Relaxed structures: HgSnSe

One point defect at a time was put into HgSnSe: Sn vacancy; Se-on-Sn antisite. The perfect cell has 24 atoms. Its lattice was held, and the atoms relaxed.

HgSnSe (Cmme), relaxed in rev-vdW-DF2 (VASP):
{"group": "Cmme", "cell": {"a": 5.989, "b": 6.076, "c": 8.977}, "sites": [["Hg", "4c", 0, 0, 0], ["Se", "4g", 0, 0.25, 0.6493], ["Sn", "4g", 0, 0.25, 0.3374]]}

HgSnSe (Cmme), relaxed in r2SCAN+rVV10 (VASP):
{"group": "Cmme", "cell": {"a": 5.931, "b": 6.024, "c": 8.986}, "sites": [["Hg", "4c", 0, 0, 0], ["Se", "4g", 0, 0.25, 0.3562], ["Sn", "4g", 0, 0.25, 0.6635]]}

HgSnSe (Cmme), relaxed in LDA (SIESTA):
{"group": "Cmme", "cell": {"a": 5.77, "b": 5.916, "c": 8.472}, "sites": [["Hg", "4c", 0, 0, 0], ["Se", "4g", 0, 0.25, 0.6553], ["Sn", "4g", 0, 0.25, 0.3175]]}

A neutral Sn vacancy in HgSnSe (Cmme), 24-atom cell, relaxed in rev-vdW-DF2 (VASP):
{"group": "Fmm2", "cell": {"a": 11.978, "b": 12.153, "c": 17.954}, "sites": [["Hg", "8c", 0, 0.1232, 0.8867], ["Hg", "8c", 0, 0.1258, 0.3724], ["Hg", "16e", 0.2498, 0.1244, 0.3748], ["Se", "4a", 0, 0, 0.211], ["Se", "4a", 0, 0, 0.6994], ["Se", "8b", 0.25, 0.25, 0.2011], ["Se", "8c", 0, 0.2492, 0.5494], ["Se", "8d", 0.2492, 0, 0.048], ["Sn", "4a", 0, 0, 0.5421], ["Sn", "8b", 0.25, 0.25, 0.0457], ["Sn", "8c", 0, 0.2473, 0.2001], ["Sn", "8d", 0.2449, 0, 0.1988]]}

A neutral Sn vacancy in HgSnSe (Cmme), 24-atom cell, relaxed in r2SCAN+rVV10 (VASP):
{"group": "Fmm2", "cell": {"a": 11.862, "b": 12.048, "c": 17.971}, "sites": [["Hg", "8c", 0, 0.1232, 0.1341], ["Hg", "8c", 0, 0.1261, 0.624], ["Hg", "16e", 0.2499, 0.1244, 0.6248], ["Se", "4a", 0, 0, 0.4616], ["Se", "4a", 0, 0, 0.9474], ["Se", "8b", 0.25, 0.25, 0.4485], ["Se", "8c", 0, 0.249, 0.8014], ["Se", "8d", 0.2491, 0, 0.3002], ["Sn", "4a", 0, 0, 0.7928], ["Sn", "8b", 0.25, 0.25, 0.2953], ["Sn", "8c", 0, 0.2464, 0.4501], ["Sn", "8d", 0.2447, 0, 0.4489]]}

A neutral Sn vacancy in HgSnSe (Cmme), 24-atom cell, relaxed in LDA (SIESTA):
{"group": "Fmm2", "cell": {"a": 11.54, "b": 11.831, "c": 16.945}, "sites": [["Hg", "8c", 0, 0.1221, 0.1425], ["Hg", "8c", 0, 0.1266, 0.6227], ["Hg", "16e", 0.2487, 0.1237, 0.1219], ["Se", "4a", 0, 0, 0.4623], ["Se", "4a", 0, 0, 0.9527], ["Se", "8b", 0.25, 0.25, 0.4517], ["Se", "8c", 0, 0.2491, 0.2991], ["Se", "8d", 0.2451, 0, 0.2921], ["Sn", "4a", 0, 0, 0.7833], ["Sn", "8b", 0.25, 0.25, 0.2829], ["Sn", "8c", 0, 0.2488, 0.9639], ["Sn", "8d", 0.2465, 0, 0.4551]]}

A neutral Se-on-Sn antisite in HgSnSe (Cmme), 24-atom cell, relaxed in rev-vdW-DF2 (VASP) (doubtful: the cell's symmetry or starting geometry may have kept it from a lower structure):
{"group": "Fmm2", "cell": {"a": 11.978, "b": 12.153, "c": 17.954}, "sites": [["Hg", "8c", 0, 0.1224, 0.3709], ["Hg", "8c", 0, 0.1304, 0.8894], ["Hg", "16e", 0.2485, 0.1247, 0.8743], ["Se", "4a", 0, 0, 0.03], ["Se", "4a", 0, 0, 0.17], ["Se", "4a", 0, 0, 0.716], ["Se", "8b", 0.25, 0.25, 0.1987], ["Se", "8c", 0, 0.2291, 0.5509], ["Se", "8d", 0.2322, 0, 0.5495], ["Sn", "4a", 0, 0, 0.563], ["Sn", "8b", 0.25, 0.25, 0.043], ["Sn", "8c", 0, 0.2478, 0.2058], ["Sn", "8d", 0.2471, 0, 0.2038]]}
